Relaxed structures: Hf2Ta3

The outermost plane of Hf on both faces of a (001) film of Hf2Ta3 was replaced by Sc, Ti or Zr. The film has 15 atoms in its cell. They relaxed, at the in-plane lattice that an earlier step gave it.

A (001) film of Hf2Ta3, about 9 Å thick ({433} on the underlying cubic axes), relaxed in PBEsol:
15
Lattice="7.3004 -0.0003 0 -1.537 4.4812 0 0 0 21.3541" pbc="T T F"
Hf 5.266 1.806 6.719
Ta 2.672 0.916 7.556
Ta 5.651 4.443 8.014
Ta 3.159 3.588 8.299
Hf 0.456 2.66 8.68
Hf 4.968 1.704 9.562
Ta 2.285 0.784 10.187
Ta 5.381 4.35 10.677
Ta 2.714 3.435 11.167
Hf 0.031 2.515 11.792
Hf 4.544 1.558 12.674
Ta 1.84 0.631 13.055
Ta 5.111 4.257 13.34
Ta 2.327 3.302 13.798
Hf -0.267 2.413 14.635

A (001) film of Hf2Ta3, about 9 Å thick ({433} on the underlying cubic axes), with Sc for the outermost Hf, relaxed in PBEsol:
15
Lattice="7.3004 -0.0003 0 -1.537 4.4812 0 0 0 20.9166" pbc="T T F"
Sc 5.324 1.826 6.376
Ta 2.616 0.897 7.326
Ta 5.695 4.457 7.869
Ta 3.144 3.583 8.026
Hf 0.496 2.674 8.565
Hf 4.955 1.7 9.232
Ta 2.279 0.782 9.966
Ta 5.381 4.35 10.458
Ta 2.72 3.437 10.95
Hf 0.044 2.519 11.684
Hf 4.503 1.545 12.352
Ta 1.855 0.636 12.89
Ta 5.068 4.242 13.048
Ta 2.383 3.322 13.59
Sc -0.325 2.393 14.541

A (001) film of Hf2Ta3, about 9 Å thick ({433} on the underlying cubic axes), with Ti for the outermost Hf, relaxed in PBEsol:
15
Lattice="7.3004 -0.0003 0 -1.537 4.4812 0 0 0 20.9166" pbc="T T F"
Ti 5.232 1.794 6.624
Ta 2.707 0.929 7.346
Ta 5.629 4.435 7.787
Ta 3.151 3.585 8.117
Hf 0.447 2.657 8.463
Hf 4.974 1.706 9.351
Ta 2.289 0.785 9.96
Ta 5.381 4.35 10.458
Ta 2.71 3.434 10.956
Hf 0.025 2.513 11.566
Hf 4.553 1.561 12.453
Ta 1.848 0.634 12.8
Ta 5.133 4.265 13.13
Ta 2.292 3.29 13.57
Ti -0.233 2.424 14.293

A (001) film of Hf2Ta3, about 9 Å thick ({433} on the underlying cubic axes), with Zr for the outermost Hf, relaxed in PBEsol:
15
Lattice="7.3004 -0.0003 0 -1.537 4.4812 0 0 0 20.9166" pbc="T T F"
Zr 5.257 1.803 6.469
Ta 2.68 0.919 7.335
Ta 5.649 4.442 7.788
Ta 3.151 3.585 8.111
Hf 0.449 2.658 8.46
Hf 4.972 1.705 9.348
Ta 2.287 0.784 9.96
Ta 5.381 4.35 10.458
Ta 2.713 3.435 10.956
Hf 0.028 2.514 11.569
Hf 4.55 1.561 12.457
Ta 1.848 0.634 12.806
Ta 5.114 4.258 13.129
Ta 2.319 3.3 13.581
Zr -0.258 2.416 14.448
